Relaxed structures: Cu2HPS4

In Cu2HPS4, a fraction x of the Cu atoms was replaced by Li. Every composition used one cell of 8 atoms with 2 of these sites, and the atoms and the lattice relaxed.

Cu2HPS4 (P1), relaxed in SG4 (VASP):
8
Lattice="4.9658 0.0059 0.0033 -0.0797 5.0669 -0.0121 -2.4167 -2.5019 5.1138" pbc="T T T"
Cu -0.067 5.056 -0.01
S 3.535 1.232 1.207
S 1.339 3.78 1.19
P 2.542 -0.086 2.402
Cu -0.092 2.553 2.457
S 1.33 1.248 3.662
S -1.251 -1.1 3.762
H 0.549 0.237 4.193

Cu2HPS4 (P1), relaxed in r2SCAN (GPAW):
8
Lattice="5.0627 0.0061 0.0086 -0.0812 5.1518 -0.0028 -2.4586 -2.5341 5.1882" pbc="T T T"
S 1.337 3.883 1.242
S 3.611 1.222 1.252
P 2.586 -0.093 2.434
Cu -0.099 2.583 2.501
S 1.372 1.275 3.711
S -1.313 -1.125 3.777
H 0.646 0.283 4.299
Cu 2.524 2.617 5.179

LiCuHPS4 (P1), relaxed in SG4 (VASP):
8
Lattice="4.8988 -0.0123 -0.0179 -0.0971 5.1098 -0.0503 -2.3969 -2.5539 5.5489" pbc="T T T"
Li 0.067 0.033 0.086
S 3.47 1.239 1.427
S 1.346 3.785 1.393
P 2.52 -0.087 2.612
Cu -0.054 2.561 2.692
S 1.287 1.158 3.9
S -1.21 -1.099 3.998
H 0.322 0.153 4.174

LiCuHPS4 (P1), relaxed in r2SCAN (GPAW):
8
Lattice="5.0185 -0.0085 0.0027 -0.0955 5.1737 -0.0323 -2.4343 -2.5679 5.5544" pbc="T T T"
Li 0.045 0.02 0.066
S 3.561 1.234 1.45
S 1.369 3.87 1.418
P 2.587 -0.097 2.621
Cu -0.067 2.596 2.694
S 1.342 1.201 3.906
S -1.281 -1.116 3.984
H 0.473 0.211 4.294

Li2HPS4 (P1), relaxed in SG4 (VASP):
8
Lattice="5.3204 -0.0546 0.01 -0.1475 5.4826 -0.0154 -2.5522 -2.679 4.9835" pbc="T T T"
Li 0.058 0.005 0.074
S 3.687 1.21 1.174
S 1.498 4.104 1.185
P 2.728 -0.125 2.337
Li -0.202 2.809 2.418
S 1.464 1.178 3.506
S -1.405 -1.009 3.678
H 0.635 0.219 4.033
